Relaxed structures: Ti2CO

Films of Ti2CO with (10-10) faces were cut to different thicknesses. Each has the bulk's composition, and bare surfaces. Indices refer to the conventional cell of the ordered crystal (R-3m). On the cubic axes of the simpler crystal in which C and O aren't told apart, (10-10) is of the type {211}. The in-plane lattice was held at the bulk's, and all atoms relaxed.

The (10-10) surface of Ti2CO (R-3m), 3.5 Å film, relaxed in PBEsol (VASP):
16
Lattice="15.0111 0 0 0 3.0062 0 0 0 15.6035" pbc="T T F"
O 8.525 0 5.712
Ti 7.48 1.503 6.13
O 5.601 1.503 6.672
Ti 11.785 1.503 6.925
C 2.235 0 7.398
Ti 3.763 1.503 7.485
C 13.768 1.503 7.569
Ti 9.145 0 7.744
Ti 0.862 1.503 7.859
C 11.25 0 8.035
Ti 6.244 0 8.119
C 7.772 1.503 8.205
Ti 13.233 0 8.678
O 4.406 0 8.932
Ti 2.527 0 9.474
O 1.482 1.503 9.891

The (10-10) surface of Ti2CO (R-3m), 4.3 Å film, relaxed in PBEsol (VASP):
20
Lattice="15.0111 0 0 0 3.0062 0 0 0 16.4713" pbc="T T F"
O 5.656 1.503 6.07
Ti 0.982 1.503 6.616
C 2.332 0 6.862
Ti 6.615 0 6.885
Ti 3.806 1.503 7.229
Ti 9.427 1.503 7.209
C 11.739 1.503 7.233
Ti 12.999 0 7.465
O 5.109 0 8.101
O 0 1.503 8.236
C 7.506 1.503 8.236
O 9.902 0 8.37
Ti 2.012 0 9.006
C 3.272 1.503 9.238
Ti 11.205 1.503 9.242
Ti 5.584 1.503 9.263
Ti 8.396 0 9.586
C 12.679 0 9.61
Ti 14.03 1.503 9.856
O 9.356 1.503 10.401

The (10-10) surface of Ti2CO (R-3m), 5.2 Å film, relaxed in PBEsol (VASP):
24
Lattice="15.0111 0 0 0 3.0062 0 0 0 17.3391" pbc="T T F"
C 12.58 1.503 6.541
Ti 1.232 1.503 6.727
O 5.194 1.503 6.764
Ti 8.687 1.503 6.8
Ti 13.608 0 7.241
C 2.436 0 7.312
Ti 6.202 0 7.435
O 9.91 0 7.395
Ti 11.313 1.503 7.972
Ti 3.669 1.503 8.097
O 0.001 1.503 8.214
C 7.519 1.503 8.346
C 12.495 0 8.993
O 5.002 0 9.125
Ti 1.334 0 9.242
Ti 8.702 0 9.367
O 10.105 1.503 9.944
Ti 13.812 1.503 9.904
C 2.568 1.503 10.027
Ti 6.407 1.503 10.099
Ti 11.327 0 10.539
Ti 3.772 0 10.612
O 14.821 0 10.575
C 7.435 0 10.798
